Mo3WPt4 (Fmm2)

Mo3WPt4 was modelled from MoPt (Pmma) by replacing 25% of the Mo by W in an ordered pattern.

How was it computed?
The geometry is from r2SCAN (VASP, 450 eV cutoff) under symmetry constraints. Single-point runs followed with RPA@r2SCAN (VASP). Values from PBEsol (Quantum ESPRESSO) and the machine-learned potential PET-OMAD-S follow a separate relaxation.

Computing times, on virtual CPUs of a shared AMD EPYC server
Method | k-points | One run
r2SCAN (VASP) | 9×9×9 | not given
PBEsol (Quantum ESPRESSO) | 9×9×9 | 3.6 min on 16 CPUs
RPA@r2SCAN (VASP) | n/a | not given
PET-OMAD-S | n/a | under 1 s on 1 CPU
One run is the wall time to compute the 8-atom cell from scratch, at fixed geometry with those k-points, plus any analysis of its bands, orbitals and charges, which differs between methods. The RPA's time for a cell covers about twenty starts of its program, on the primitive cell and several k-meshes, which count as one run.

The RPA's numerical error is about 5 meV per atom in a crystal with a clear gap and 15 in one without, or at times three times that, so it doesn't resolve smaller differences. The density of states is a broadened average over interpolated bands, and can be 20% or more from the value at the Fermi level itself.

Where are the atoms?
The crystal is orthorhombic, Fmm2 (No. 42), with a = 5.471 Å, b = 8.966 Å, c = 9.919 Å. Its sites are W 4a (0, 0, 0.457); Mo 4a (0, 0, 0.955), 8c (0, 0.249, 0.294); Pt 8d (0.250, 0, 0.207), 8b (1/4, 1/4, 0.044).

What does the calculation predict?
Property | Method and value
Formation energy (eV/atom) | r2SCAN gives −0.325, PBEsol gives −0.341, RPA@r2SCAN gives −0.351, PET-OMAD-S gives −0.334
Volume per atom (Å³) | r2SCAN gives 15.20, PBEsol gives 14.92, PET-OMAD-S gives 14.90
Bulk modulus (GPa) | PET-OMAD-S gives 293
Density of states within 0.4 eV of E_F (states/eV per atom) | r2SCAN gives 0.61, PBEsol gives 0.67

It has no band gap in r2SCAN, and the states at the Fermi level are mainly Mo d and Pt d. VdW-DF2 in the program VASP disagrees on the volume per atom, giving 16.70 Å³.

What is known of its stability?
At 0 K, PET-OMAD-S finds no imaginary vibration in a supercell of 64 atoms. In RPA@r2SCAN (VASP), at the r2SCAN geometry, this crystal's energy of mixing from MoPt and WPt in the Pmma structure is 4.1 meV/atom. Between two structures, the frozen 4f shell of W can add up to 5 meV per atom for each 1% by which their volumes differ.